Relaxed structures: CuAlO2

In CuAlO2, every Cu atom was replaced by Li, Ag or Au. Each began in the structure of CuAlO2, and the atoms and the lattice relaxed within its symmetry.

LiAlO2 (R-3m), unstable to distortion according to a learned potential, relaxed in PBE+U (GPAW):
{"group": "R-3m", "cell": {"a": 2.906, "c": 16.661}, "sites": [["Al", "3b", 0, 0, 0.5], ["Li", "3a", 0, 0, 0], ["O", "6c", 0, 0, 0.1071]]}

AgAlO2 (R-3m), relaxed in PBE+U (GPAW):
{"group": "R-3m", "cell": {"a": 2.924, "c": 18.548}, "sites": [["Ag", "3a", 0, 0, 0], ["Al", "3b", 0, 0, 0.5], ["O", "6c", 0, 0, 0.1147]]}

AuAlO2 (R-3m), relaxed in PBE+U (GPAW):
{"group": "R-3m", "cell": {"a": 2.94, "c": 18.631}, "sites": [["Al", "3b", 0, 0, 0.5], ["Au", "3a", 0, 0, 0], ["O", "6c", 0, 0, 0.1156]]}

AuAlO2 (R-3m), relaxed in r2SCAN (VASP):
{"group": "R-3m", "cell": {"a": 2.899, "c": 18.34}, "sites": [["Al", "3b", 0, 0, 0.5], ["Au", "3a", 0, 0, 0], ["O", "6c", 0, 0, 0.1153]]}
